Magnetic moments of Rb2MnNiF8 (P21/c)

The starting structure is that of RbMnF4 (P21/c), with the Mn on one of its sites replaced by Ni.

Method
VASP relaxed the atoms and the lattice in PBE+U, with PBE PAW potentials (F, Mn_pv, Ni_pv, Rb_sv), a 520 eV cutoff, Gaussian smearing of 0.05 eV, U = 3.9 eV on Mn d, U = 6.2 eV on Ni d and 4×3×3 k-points along the computed cell's own vectors. r2SCAN was run once at that geometry, with no U, from the same starting spins. The spins are collinear and spin–orbit coupling is left out, so no moment has an orbital part. An atom's moment is the part within a sphere round it, so the atoms' moments needn't add up to the cell's. In a test, such moments on V to Ni lay typically 0.2 to 0.4 μB from measured ordered moments. In a test, a search of spin orders like the one below ended with antiparallel spins for three in four known antiferromagnets, and with parallel ones for seven in eight ferromagnets.

Computing times, on virtual CPUs of a shared server
Method | k-points | Work | Runs | Total CPU time
PBE+U (VASP) | 4×3×3 | 1 cell of 24 atoms, relaxed | 26 | 38 h
r2SCAN (VASP) | 4×3×3 | 1 cell of 24 atoms, fixed geometry | 1 | 2.4 h
A total includes any relaxation, mostly from another method's geometry, and further runs for band edges, spin states, other properties or references, whose cells and meshes can differ.

The PBE+U formation energy is against the pure elements, each relaxed by the same method but with no U on Mn or Ni. It includes the fitted corrections of Wang et al. (2021) that the Materials Project uses: −0.462 eV for each F, −1.668 eV for each Mn and −2.541 eV for each Ni. In a test on known compounds, such values lay typically 0.05 eV per atom from measured enthalpies, and over 0.18 in one case of ten. It doesn't show whether the crystal is stable against other compounds.

Structure
The crystal is monoclinic, P21/c (No. 14), with a = 6.334 Å, b = 7.760 Å, c = 7.773 Å, β = 92.6°. These and the sites are of the conventional cell, and the computed one has 24 atoms.

Element | Site | Position | Spin moment in PBE+U (μB) | Spin moment in r2SCAN (μB)
F | 4e | 0.2895, 0.0516, 0.0485 | 0.00 | 0.02
F | 4e | 0.2770, 0.0485, 0.4615 | 0.00 | 0.03
F | 4e | 0.0762, 0.7330, 0.0038 | 0.00 | 0.03
F | 4e | 0.0677, 0.4868, 0.2357 | 0.00 | 0.03
Mn | 2c | 0, 0, 1/2 | 3.09 | 2.97
Ni | 2a | 0, 0, 0 | 1.82 | 1.70
Rb | 4e | 0.5001, 0.2941, 0.2665 | 0.00 | 0.00

Results
Net spin moment of the 24-atom cell: PBE+U gives 10.00 μB, r2SCAN gives 10.00 μB
Formation energy: PBE+U gives −2.703 eV/atom
Volume: PBE+U gives 15.90 Å³ per atom

In PBE+U the state given has parallel spins, and a gap at the computed k-points. Its spins started with sizes of 5 μB on Mn and 1 μB on Ni. The crystal was first relaxed from a start with parallel spins, and two other patterns of signs were then tried at that geometry. The first state is the one given. The nearest other had antiparallel spins that don't cancel, with a net moment of 6.00 μB for this cell, and lay 25 meV per atom of Mn or Ni above it. An order that wasn't tried may lie lower. The relaxation kept the symmetry of the atoms and their starting spins. Any distortions of under 0.02 Å were then averaged out.